Relaxed structures: Ti2GaC

In Ti2GaC, every Ti atom was replaced by V, Nb or Hf. Each began in the structure of Ti2GaC, and the atoms and the lattice relaxed within its symmetry.

Ti2GaC (R-3m), relaxed in optB86b-vdW (VASP):
{"group": "R-3m", "cell": {"a": 3.064, "c": 19.967}, "sites": [["C", "3b", 0, 0, 0.5], ["Ga", "3a", 0, 0, 0], ["Ti", "6c", 0, 0, 0.2241]]}

Ti2GaC (R-3m), relaxed in r2SCAN+rVV10 (our DFT code):
{"group": "R-3m", "cell": {"a": 3.06, "c": 19.95}, "sites": [["C", "3b", 0, 0, 0.5], ["Ga", "3a", 0, 0, 0], ["Ti", "6c", 0, 0, 0.2241]]}

Ti2GaC (R-3m), relaxed in MS-PBEl (VASP):
{"group": "R-3m", "cell": {"a": 3.078, "c": 19.976}, "sites": [["C", "3b", 0, 0, 0.5], ["Ga", "3a", 0, 0, 0], ["Ti", "6c", 0, 0, 0.2244]]}

Ti2GaC (R-3m), relaxed in HSE06 (our DFT code):
{"group": "R-3m", "cell": {"a": 3.052, "c": 20.065}, "sites": [["C", "3b", 0, 0, 0.5], ["Ga", "3a", 0, 0, 0], ["Ti", "6c", 0, 0, 0.2232]]}

V2GaC (R-3m), relaxed in r2SCAN+rVV10 (our DFT code):
{"group": "R-3m", "cell": {"a": 2.913, "c": 19.296}, "sites": [["C", "3b", 0, 0, 0.5], ["Ga", "3a", 0, 0, 0], ["V", "6c", 0, 0, 0.2231]]}

V2GaC (R-3m), relaxed in MS-PBEl (VASP):
{"group": "R-3m", "cell": {"a": 2.918, "c": 19.428}, "sites": [["C", "3b", 0, 0, 0.5], ["Ga", "3a", 0, 0, 0], ["V", "6c", 0, 0, 0.2236]]}

Nb2GaC (R-3m), relaxed in optB86b-vdW (VASP):
{"group": "R-3m", "cell": {"a": 3.142, "c": 20.366}, "sites": [["C", "3b", 0, 0, 0.5], ["Ga", "3a", 0, 0, 0], ["Nb", "6c", 0, 0, 0.2256]]}

Nb2GaC (R-3m), relaxed in MS-PBEl (VASP):
{"group": "R-3m", "cell": {"a": 3.14, "c": 20.461}, "sites": [["C", "3b", 0, 0, 0.5], ["Ga", "3a", 0, 0, 0], ["Nb", "6c", 0, 0, 0.2251]]}

Hf2GaC (R-3m), relaxed in optB86b-vdW (VASP):
{"group": "R-3m", "cell": {"a": 3.27, "c": 20.798}, "sites": [["C", "3b", 0, 0, 0.5], ["Ga", "3a", 0, 0, 0], ["Hf", "6c", 0, 0, 0.2268]]}

Hf2GaC (R-3m), relaxed in r2SCAN+rVV10 (our DFT code):
{"group": "R-3m", "cell": {"a": 3.269, "c": 20.723}, "sites": [["C", "3b", 0, 0, 0.5], ["Ga", "3a", 0, 0, 0], ["Hf", "6c", 0, 0, 0.227]]}

Hf2GaC (R-3m), relaxed in MS-PBEl (VASP):
{"group": "R-3m", "cell": {"a": 3.262, "c": 20.878}, "sites": [["C", "3b", 0, 0, 0.5], ["Ga", "3a", 0, 0, 0], ["Hf", "6c", 0, 0, 0.2263]]}

Hf2GaC (R-3m), held on the lattice of Ti2GaC, relaxed in r2SCAN (our DFT code):
{"group": "R-3m", "cell": {"a": 3.068, "c": 20.011}, "sites": [["C", "3b", 0, 0, 0.5], ["Ga", "3a", 0, 0, 0], ["Hf", "6c", 0, 0, 0.2296]]}

Hf2GaC (R-3m), held on the lattice of Ti2GaC, relaxed in PBEsol (our DFT code):
{"group": "R-3m", "cell": {"a": 3.044, "c": 19.911}, "sites": [["C", "3b", 0, 0, 0.5], ["Ga", "3a", 0, 0, 0], ["Hf", "6c", 0, 0, 0.2298]]}

Hf2GaC (R-3m), held on the lattice of Ti2GaC, relaxed in optB86b-vdW (VASP):
{"group": "R-3m", "cell": {"a": 3.064, "c": 19.967}, "sites": [["C", "3b", 0, 0, 0.5], ["Ga", "3a", 0, 0, 0], ["Hf", "6c", 0, 0, 0.2299]]}

Hf2GaC (R-3m), held on the lattice of Ti2GaC, relaxed in r2SCAN+rVV10 (our DFT code):
{"group": "R-3m", "cell": {"a": 3.06, "c": 19.949}, "sites": [["C", "3b", 0, 0, 0.5], ["Ga", "3a", 0, 0, 0], ["Hf", "6c", 0, 0, 0.2298]]}

Hf2GaC (R-3m), held on the lattice of Ti2GaC, relaxed in MS-PBEl (VASP):
{"group": "R-3m", "cell": {"a": 3.078, "c": 19.975}, "sites": [["C", "3b", 0, 0, 0.5], ["Ga", "3a", 0, 0, 0], ["Hf", "6c", 0, 0, 0.2294]]}

Hf2GaC (R-3m), held on the lattice of Ti2GaC, relaxed in HSE06 (our DFT code):
{"group": "R-3m", "cell": {"a": 3.052, "c": 20.063}, "sites": [["C", "3b", 0, 0, 0.5], ["Ga", "3a", 0, 0, 0], ["Hf", "6c", 0, 0, 0.2294]]}
